Relaxed structures: ScTaInC

One point defect at a time was put into ScTaInC: Sc vacancy; Ta vacancy; O interstitial. The perfect cell has 32 atoms. Its lattice was held, and the atoms relaxed.

A neutral Sc vacancy in ScTaInC (P-6m2), 32-atom cell, relaxed in PBEsol (VASP):
{"group": "P3m1", "cell": {"a": 6.403, "c": 14.685}, "sites": [["C", "1b", "1/3", "2/3", 0.2617], ["C", "1b", "1/3", "2/3", 0.7413], ["C", "3d", 0.3336, 0.1668, 0.2622], ["C", "3d", 0.3433, 0.1717, 0.7341], ["In", "1a", 0, 0, 0.5004], ["In", "1c", "2/3", "1/3", 0.9994], ["In", "3d", 0.0047, 0.5023, 0.5006], ["In", "3d", 0.1662, 0.3324, 0.0011], ["Sc", "1a", 0, 0, 0.1752], ["Sc", "3d", 0.5008, 0.0016, 0.175], ["Sc", "3d", 0.5014, 0.0028, 0.8241], ["Ta", "1c", "2/3", "1/3", 0.3396], ["Ta", "1c", "2/3", "1/3", 0.6584], ["Ta", "3d", 0.162, 0.3239, 0.664], ["Ta", "3d", 0.1667, 0.3334, 0.3382]]}

A neutral Ta vacancy in ScTaInC (P-6m2), 32-atom cell, relaxed in PBEsol (VASP):
{"group": "P3m1", "cell": {"a": 6.403, "c": 14.685}, "sites": [["C", "1c", "2/3", "1/3", 0.2679], ["C", "1c", "2/3", "1/3", 0.7392], ["C", "3d", 0.1667, 0.3335, 0.7382], ["C", "3d", 0.1748, 0.3497, 0.2612], ["In", "1a", 0, 0, 0.0031], ["In", "1b", "1/3", "2/3", 0.4993], ["In", "3d", 0.3279, 0.164, 0.4962], ["In", "3d", 0.5018, 0.0037, 0.0004], ["Sc", "1b", "1/3", "2/3", 0.1673], ["Sc", "1b", "1/3", "2/3", 0.8261], ["Sc", "3d", 0.3256, 0.1628, 0.1791], ["Sc", "3d", 0.333, 0.1665, 0.8264], ["Ta", "1a", 0, 0, 0.6621], ["Ta", "3d", 0.0107, 0.5054, 0.3355], ["Ta", "3d", 0.5007, 0.0013, 0.662]]}

A neutral O interstitial in ScTaInC (P-6m2), 32-atom cell, relaxed in PBEsol (VASP):
{"group": "P3m1", "cell": {"a": 6.403, "c": 14.685}, "sites": [["C", "1c", "2/3", "1/3", 0.2631], ["C", "1c", "2/3", "1/3", 0.732], ["C", "3d", 0.1667, 0.3333, 0.2624], ["C", "3d", 0.1668, 0.3336, 0.7347], ["In", "1a", 0, 0, 0.9685], ["In", "1b", "1/3", "2/3", 0.4971], ["In", "3d", 0.0001, 0.5, 0.9958], ["In", "3d", 0.3346, 0.1673, 0.4983], ["O", "1a", 0, 0, 0.1075], ["Sc", "1b", "1/3", "2/3", 0.1745], ["Sc", "1b", "1/3", "2/3", 0.8225], ["Sc", "3d", 0.3247, 0.1623, 0.1727], ["Sc", "3d", 0.3402, 0.1701, 0.819], ["Ta", "1a", 0, 0, 0.3414], ["Ta", "1a", 0, 0, 0.6584], ["Ta", "3d", 0.0026, 0.5013, 0.6574], ["Ta", "3d", 0.5005, 0.0009, 0.338]]}
